Rb4CuFeF8 (I4/mcm)

The starting structure is that of K2CuF4 (I4/mcm), with the Cu on one of its sites replaced by Fe, and K replaced by Rb.

VASP relaxed the atoms and the lattice in PBE+U, with PBE PAW potentials (F, Fe_pv, Cu, Rb_sv), a 520 eV cutoff, Gaussian smearing of 0.05 eV, U = 5.3 eV on Fe d and 4×4×4 k-points along the computed cell's own vectors. r2SCAN was run once at that geometry, with no U, from the same starting spins. The spins are collinear and spin–orbit coupling is left out, so no moment has an orbital part. An atom's moment is the part within a sphere round it, so the atoms' moments needn't add up to the cell's. In a test, such moments on V to Ni lay typically 0.2 to 0.4 μB from measured ordered moments. In a test, a search of spin orders like the one below ended with antiparallel spins for three in four known antiferromagnets, and with parallel ones for seven in eight ferromagnets.

Computing times, on virtual CPUs of a shared server
Method | k-points | Work | Runs | Total CPU time
PBE+U (VASP) | 4×4×4 | 1 cell of 28 atoms, relaxed | 4 | 9 h
r2SCAN (VASP) | 4×4×4 | 1 cell of 28 atoms, fixed geometry | 1 | 5.3 h
A total includes any relaxation, mostly from another method's geometry, and further runs for band edges, spin states, other properties or references, whose cells and meshes can differ.

The PBE+U formation energy is against the pure elements, each relaxed by the same method but with no U on Fe. It includes the fitted corrections of Wang et al. (2021) that the Materials Project uses: −0.462 eV for each F and −2.256 eV for each Fe. In a test on known compounds, such values lay typically 0.05 eV per atom from measured enthalpies, and over 0.18 in one case of ten. It doesn't show whether the crystal is stable against other compounds.

The crystal is tetragonal (I4/mcm). Its 28-atom cell in fractional coordinates:
a, b, c = 6.121, 6.121, 14.268 Å; α, β, γ = 102.39°, 77.61°, 90°
F 0.175 0.825 0.65
F 0.5 0.5 0.5
F 0.0727 0.4273 0.8547
F 0 0.5 0.5
F 0.2235 0.2765 0
F 0.825 0.175 0.35
F 0.5727 0.9273 0.8547
F 0.9273 0.5727 0.1453
F 0.325 0.675 0.35
F 0.5 0 0.5
F 0.7765 0.7235 0
F 0.4273 0.0727 0.1453
F 0.2765 0.7765 0
F 0.675 0.325 0.65
F 0.7235 0.2235 0
F 0 0 0.5
Fe 0.75 0.25 0.5
Fe 0.25 0.75 0.5
Cu 0.5 0 0
Cu 0 0.5 0
Rb 0.4297 0.5703 0.1406
Rb 0.5703 0.4297 0.8594
Rb 0.9297 0.0703 0.1406
Rb 0.0703 0.9297 0.8594
Rb 0.3228 0.1772 0.3544
Rb 0.6772 0.8228 0.6456
Rb 0.1772 0.3228 0.6456
Rb 0.8228 0.6772 0.3544

Spin moments in μB, in the same order of atoms:
PBE+U: 0.03 0.03 0.07 0.03 0.07 0.03 0.07 0.07 0.03 0.03 0.07 0.07 0.07 0.03 0.07 0.03 3.78 3.78 0.70 0.70 0.00 0.00 0.00 0.00 0.00 0.00 0.00 0.00
r2SCAN: 0.05 0.05 0.05 0.05 0.05 0.05 0.05 0.05 0.05 0.05 0.05 0.05 0.05 0.05 0.05 0.05 3.76 3.76 0.70 0.70 0.00 0.00 0.00 0.00 0.00 0.00 0.00 0.00

Property | Method and value
Net spin moment of the 28-atom cell | PBE+U gives 10.00 μB, r2SCAN gives 10.00 μB
Formation energy | PBE+U gives −2.693 eV/atom
Volume | PBE+U gives 18.19 Å³ per atom

In PBE+U the state given has parallel spins, and a gap at the computed k-points. Its spins started with sizes of 5 μB on Fe and 1 μB on Cu. The crystal was first relaxed from a start with parallel spins, and two other patterns of signs were then tried at that geometry. The first state is the one given. The nearest other had antiparallel spins that don't cancel, with a net moment of 6.00 μB for this cell, and lay within 1 meV per atom of Cu or Fe of it, above or below. So small a difference leaves the true order open. The relaxation kept the symmetry of the atoms and their starting spins. Any distortions of under 0.02 Å were then averaged out.